Relaxed structures: NiC4N2H8O4

Sheets with different numbers of (010) layers were taken from layered NiC4N2H8O4, stacked as in the bulk. Each sheet stands free in vacuum, and its atoms and in-plane lattice relaxed.

A sheet of NiC4N2H8O4 (C2/m), 1 layer, spin-polarized, relaxed in r2SCAN+rVV10:
19
Lattice="5.3365 0.1118 0 -2.2427 7.2596 0 0 0 15.7253" pbc="T T F"
O 1.547 0.069 6.519
O 1.546 7.302 6.519
H 0.578 2.33 7.042
H 3.538 2.69 6.979
H -0.444 4.682 6.979
H 2.516 5.041 7.042
C 2.668 0.056 7.085
Ni 0 0 7.863
N 0.021 2.108 7.863
C 4.108 2.987 7.863
C -1.015 4.384 7.863
N 3.072 5.264 7.863
C 2.668 0.056 8.641
H 0.578 2.33 8.684
H 3.538 2.69 8.747
H -0.444 4.682 8.747
H 2.516 5.041 8.684
O 1.547 0.069 9.206
O 1.546 7.302 9.206

A sheet of NiC4N2H8O4 (C2/m), 1 layer, spin-polarized, relaxed in rVV10:
19
Lattice="5.4282 0.1397 0 -2.2448 7.3265 0 0 0 15.7253" pbc="T T F"
O 1.583 0.074 6.503
O 1.6 7.392 6.503
H 0.595 2.352 7.035
H 3.63 2.741 6.974
H -0.446 4.725 6.974
H 2.588 5.114 7.035
C 2.714 0.07 7.08
Ni 0 0 7.863
N 0.034 2.131 7.863
C 4.201 3.043 7.863
C -1.018 4.423 7.863
N 3.15 5.336 7.863
C 2.714 0.07 8.645
H 0.595 2.352 8.69
H 2.588 5.114 8.69
H 3.63 2.741 8.751
H -0.446 4.725 8.751
O 1.583 0.074 9.222
O 1.6 7.392 9.222

A sheet of NiC4N2H8O4 (C2/m), 2 layers, spin-polarized, relaxed in r2SCAN+rVV10:
38
Lattice="5.3572 0.0311 0 -2.3562 7.1646 0 0 0 19.8356" pbc="T T F"
O 1.56 0.069 6.607
O 1.441 7.127 6.607
H 3.61 2.523 6.804
H -0.609 4.673 6.804
H 0.613 2.297 7.071
H 2.388 4.899 7.071
C 2.679 0.016 7.169
C 4.094 2.856 7.725
C -1.093 4.34 7.725
Ni 0 0 7.929
N 0.011 2.104 7.867
N 2.99 5.092 7.867
H 3.461 2.58 8.57
H -0.46 4.615 8.57
C 2.679 0.016 8.721
H 0.479 2.462 8.701
H 2.522 4.734 8.701
O 1.561 0.02 9.299
O 1.44 7.176 9.299
O 0.383 3.602 10.536
O 2.618 3.593 10.536
H 3.7 1.151 11.134
C 1.5 3.598 11.114
H -0.699 6.044 11.134
H 0.718 1.033 11.266
H 2.283 6.163 11.266
Ni -1.178 3.582 11.907
N 4.168 1.51 11.968
N -1.167 5.686 11.968
C 0.085 0.757 12.111
C 2.916 6.438 12.111
C 1.5 3.598 12.667
H 3.566 1.316 12.765
H -0.565 5.879 12.765
H 0.569 1.091 13.032
H 2.432 6.105 13.032
O 2.619 3.545 13.229
O 0.382 3.651 13.229

A sheet of NiC4N2H8O4 (C2/m), 2 layers, spin-polarized, relaxed in rVV10:
38
Lattice="5.4559 0.0633 0 -2.3569 7.2259 0 0 0 19.8356" pbc="T T F"
O 1.599 0.077 6.604
O 1.5 7.213 6.604
H 3.721 2.572 6.773
H -0.622 4.717 6.773
H 0.639 2.311 7.074
H 2.46 4.978 7.074
C 2.728 0.032 7.178
C 4.193 2.914 7.704
C -1.094 4.375 7.704
Ni 0 0 7.939
N 0.02 2.124 7.869
N 3.078 5.165 7.869
H 3.547 2.636 8.546
H -0.448 4.654 8.546
C 2.728 0.032 8.738
H 0.481 2.49 8.715
H 2.618 4.799 8.715
O 1.6 0.02 9.327
O 1.499 7.27 9.327
O 0.422 3.632 10.509
O 2.677 3.657 10.509
H 3.797 1.186 11.12
C 1.549 3.645 11.097
H -0.698 6.103 11.12
H 0.731 1.041 11.29
H 2.368 6.249 11.29
Ni -1.178 3.613 11.897
N 4.257 1.552 11.966
N -1.158 5.737 11.966
C 0.085 0.762 12.132
C 3.014 6.527 12.132
C 1.549 3.645 12.657
H 3.638 1.365 12.762
H -0.539 5.924 12.762
H 0.557 1.104 13.062
H 2.542 6.185 13.062
O 2.679 3.6 13.231
O 0.42 3.69 13.231
